Relaxed structures: Y4AsTe3

In Y4AsTe3, one As atom in 4 was replaced by P, Ni or Ga. All runs used one cell of 32 atoms, in which the atoms and the lattice relaxed.

Y4AsTe3 (Cmmm), relaxed in HSE06:
{"group": "Cmmm", "cell": {"a": 8.674, "b": 12.145, "c": 4.245}, "sites": [["As", "2c", 0, 0.5, 0.5], ["Te", "2d", 0, 0, 0.5], ["Te", "4e", 0.25, 0.25, 0], ["Y", "4g", 0.2207, 0.5, 0], ["Y", "4j", 0, 0.2679, 0.5]]}

Y4AsTe3 (Cmmm), relaxed in HSEsol:
{"group": "Cmmm", "cell": {"a": 8.591, "b": 12.028, "c": 4.207}, "sites": [["As", "2c", 0, 0.5, 0.5], ["Te", "2d", 0, 0, 0.5], ["Te", "4e", 0.25, 0.25, 0], ["Y", "4g", 0.2216, 0.5, 0], ["Y", "4j", 0, 0.2672, 0.5]]}

P substituting for As in Y4AsTe3 (Cmmm), 1 in 4, relaxed in r2SCAN:
{"group": "Immm", "cell": {"a": 8.701, "b": 12.185, "c": 17.016}, "sites": [["As", "2d", 0, 0.5, 0], ["As", "4j", 0, 0.5, 0.2501], ["P", "2b", 0, 0.5, 0.5], ["Te", "2a", 0, 0, 0], ["Te", "2c", 0, 0, 0.5], ["Te", "4i", 0, 0, 0.2483], ["Te", "16o", 0.2496, 0.2499, 0.1249], ["Y", "4g", 0, 0.2678, 0], ["Y", "4h", 0, 0.2753, 0.5], ["Y", "8l", 0, 0.2672, 0.2509], ["Y", "8m", 0.2156, 0.5, 0.3792], ["Y", "8m", 0.2224, 0.5, 0.1253]]}

P substituting for As in Y4AsTe3 (Cmmm), 1 in 4, relaxed in PBEsol:
{"group": "Immm", "cell": {"a": 8.581, "b": 12.01, "c": 16.779}, "sites": [["As", "2d", 0, 0.5, 0], ["As", "4j", 0, 0.5, 0.2502], ["P", "2b", 0, 0.5, 0.5], ["Te", "2a", 0, 0, 0], ["Te", "2c", 0, 0, 0.5], ["Te", "4i", 0, 0, 0.2477], ["Te", "16o", 0.2497, 0.2499, 0.1249], ["Y", "4g", 0, 0.2664, 0], ["Y", "4h", 0, 0.2736, 0.5], ["Y", "8l", 0, 0.2659, 0.2508], ["Y", "8m", 0.2173, 0.5, 0.379], ["Y", "8m", 0.2241, 0.5, 0.1255]]}

P substituting for As in Y4AsTe3 (Cmmm), 1 in 4, relaxed in HSE06:
{"group": "Immm", "cell": {"a": 8.671, "b": 12.132, "c": 16.933}, "sites": [["As", "2b", 0, 0.5, 0.5], ["As", "4j", 0, 0.5, 0.2498], ["P", "2d", 0, 0.5, 0], ["Te", "2a", 0, 0, 0], ["Te", "2c", 0, 0, 0.5], ["Te", "4i", 0, 0, 0.252], ["Te", "16o", 0.2495, 0.2499, 0.3751], ["Y", "4g", 0, 0.2755, 0], ["Y", "4h", 0, 0.2677, 0.5], ["Y", "8l", 0, 0.2668, 0.249], ["Y", "8m", 0.2156, 0.5, 0.1205], ["Y", "8m", 0.2225, 0.5, 0.3746]]}

P substituting for As in Y4AsTe3 (Cmmm), 1 in 4, relaxed in HSEsol:
{"group": "Immm", "cell": {"a": 8.588, "b": 12.016, "c": 16.78}, "sites": [["As", "2b", 0, 0.5, 0.5], ["As", "4j", 0, 0.5, 0.2498], ["P", "2d", 0, 0.5, 0], ["Te", "2a", 0, 0, 0], ["Te", "2c", 0, 0, 0.5], ["Te", "4i", 0, 0, 0.2522], ["Te", "16o", 0.2496, 0.2499, 0.3751], ["Y", "4g", 0, 0.2745, 0], ["Y", "4h", 0, 0.2669, 0.5], ["Y", "8l", 0, 0.2661, 0.2491], ["Y", "8m", 0.2166, 0.5, 0.1207], ["Y", "8m", 0.2234, 0.5, 0.3745]]}

Ni substituting for As in Y4AsTe3 (Cmmm), 1 in 4, relaxed in r2SCAN:
{"group": "Immm", "cell": {"a": 8.701, "b": 12.217, "c": 17.082}, "sites": [["As", "2d", 0, 0.5, 0], ["As", "4j", 0, 0.5, 0.2495], ["Ni", "2b", 0, 0.5, 0.5], ["Te", "2a", 0, 0, 0], ["Te", "2c", 0, 0, 0.5], ["Te", "4i", 0, 0, 0.2462], ["Te", "16o", 0.2485, 0.2516, 0.1255], ["Y", "4g", 0, 0.2653, 0], ["Y", "4h", 0, 0.2821, 0.5], ["Y", "8l", 0, 0.2654, 0.2509], ["Y", "8m", 0.2131, 0.5, 0.3856], ["Y", "8m", 0.2257, 0.5, 0.1253]]}

Ni substituting for As in Y4AsTe3 (Cmmm), 1 in 4, relaxed in PBEsol:
{"group": "Immm", "cell": {"a": 8.564, "b": 12.031, "c": 16.83}, "sites": [["As", "2b", 0, 0.5, 0.5], ["As", "4j", 0, 0.5, 0.2499], ["Ni", "2d", 0, 0.5, 0], ["Te", "2a", 0, 0, 0], ["Te", "2c", 0, 0, 0.5], ["Te", "4i", 0, 0, 0.2552], ["Te", "16o", 0.2492, 0.2511, 0.3747], ["Y", "4g", 0, 0.2765, 0], ["Y", "4h", 0, 0.2637, 0.5], ["Y", "8l", 0, 0.2649, 0.2495], ["Y", "8m", 0.2158, 0.5, 0.1164], ["Y", "8m", 0.2265, 0.5, 0.3743]]}

Ni substituting for As in Y4AsTe3 (Cmmm), 1 in 4, relaxed in HSE06:
{"group": "Immm", "cell": {"a": 8.669, "b": 12.17, "c": 17.008}, "sites": [["As", "2d", 0, 0.5, 0], ["As", "4j", 0, 0.5, 0.2496], ["Ni", "2b", 0, 0.5, 0.5], ["Te", "2a", 0, 0, 0], ["Te", "2c", 0, 0, 0.5], ["Te", "4i", 0, 0, 0.2456], ["Te", "16o", 0.2485, 0.2517, 0.1256], ["Y", "4g", 0, 0.2651, 0], ["Y", "4h", 0, 0.282, 0.5], ["Y", "8l", 0, 0.265, 0.2509], ["Y", "8m", 0.2137, 0.5, 0.3857], ["Y", "8m", 0.2256, 0.5, 0.1254]]}

Ni substituting for As in Y4AsTe3 (Cmmm), 1 in 4, relaxed in HSEsol:
{"group": "Immm", "cell": {"a": 8.581, "b": 12.047, "c": 16.841}, "sites": [["As", "2b", 0, 0.5, 0.5], ["As", "4j", 0, 0.5, 0.2502], ["Ni", "2d", 0, 0.5, 0], ["Te", "2a", 0, 0, 0], ["Te", "2c", 0, 0, 0.5], ["Te", "4i", 0, 0, 0.2551], ["Te", "16o", 0.2487, 0.2515, 0.3745], ["Y", "4g", 0, 0.2801, 0], ["Y", "4h", 0, 0.2642, 0.5], ["Y", "8l", 0, 0.2646, 0.2492], ["Y", "8m", 0.2148, 0.5, 0.1149], ["Y", "8m", 0.2263, 0.5, 0.3744]]}

Ga substituting for As in Y4AsTe3 (Cmmm), 1 in 4, relaxed in r2SCAN:
{"group": "Immm", "cell": {"a": 8.717, "b": 12.216, "c": 17.085}, "sites": [["As", "2b", 0, 0.5, 0.5], ["As", "4j", 0, 0.5, 0.2499], ["Ga", "2d", 0, 0.5, 0], ["Te", "2a", 0, 0, 0], ["Te", "2c", 0, 0, 0.5], ["Te", "4i", 0, 0, 0.2497], ["Te", "16o", 0.25, 0.2506, 0.3747], ["Y", "4g", 0, 0.2673, 0], ["Y", "4h", 0, 0.2672, 0.5], ["Y", "8l", 0, 0.2672, 0.2506], ["Y", "8m", 0.2211, 0.5, 0.3754], ["Y", "8m", 0.2232, 0.5, 0.1234]]}

Ga substituting for As in Y4AsTe3 (Cmmm), 1 in 4, relaxed in PBEsol:
{"group": "Immm", "cell": {"a": 8.596, "b": 12.04, "c": 16.836}, "sites": [["As", "2b", 0, 0.5, 0.5], ["As", "4j", 0, 0.5, 0.2499], ["Ga", "2d", 0, 0.5, 0], ["Te", "2a", 0, 0, 0], ["Te", "2c", 0, 0, 0.5], ["Te", "4i", 0, 0, 0.2496], ["Te", "16o", 0.2499, 0.2496, 0.1252], ["Y", "4g", 0, 0.265, 0], ["Y", "4h", 0, 0.2657, 0.5], ["Y", "8l", 0, 0.2661, 0.2505], ["Y", "8m", 0.2229, 0.5, 0.3753], ["Y", "8m", 0.2258, 0.5, 0.1242]]}

Ga substituting for As in Y4AsTe3 (Cmmm), 1 in 4, relaxed in HSE06:
{"group": "Immm", "cell": {"a": 8.687, "b": 12.166, "c": 17.012}, "sites": [["As", "2d", 0, 0.5, 0], ["As", "4j", 0, 0.5, 0.2502], ["Ga", "2b", 0, 0.5, 0.5], ["Te", "2a", 0, 0, 0], ["Te", "2c", 0, 0, 0.5], ["Te", "4i", 0, 0, 0.2504], ["Te", "16o", 0.2499, 0.2493, 0.3747], ["Y", "4g", 0, 0.267, 0], ["Y", "4h", 0, 0.2663, 0.5], ["Y", "8l", 0, 0.267, 0.2492], ["Y", "8m", 0.221, 0.5, 0.1245], ["Y", "8m", 0.2239, 0.5, 0.3763]]}

Ga substituting for As in Y4AsTe3 (Cmmm), 1 in 4, relaxed in HSEsol:
{"group": "Immm", "cell": {"a": 8.604, "b": 12.048, "c": 16.85}, "sites": [["As", "2d", 0, 0.5, 0], ["As", "4j", 0, 0.5, 0.2501], ["Ga", "2b", 0, 0.5, 0.5], ["Te", "2a", 0, 0, 0], ["Te", "2c", 0, 0, 0.5], ["Te", "4i", 0, 0, 0.2503], ["Te", "16o", 0.2498, 0.2494, 0.3748], ["Y", "4g", 0, 0.2662, 0], ["Y", "4h", 0, 0.2655, 0.5], ["Y", "8l", 0, 0.2663, 0.2493], ["Y", "8m", 0.222, 0.5, 0.1245], ["Y", "8m", 0.2249, 0.5, 0.3761]]}
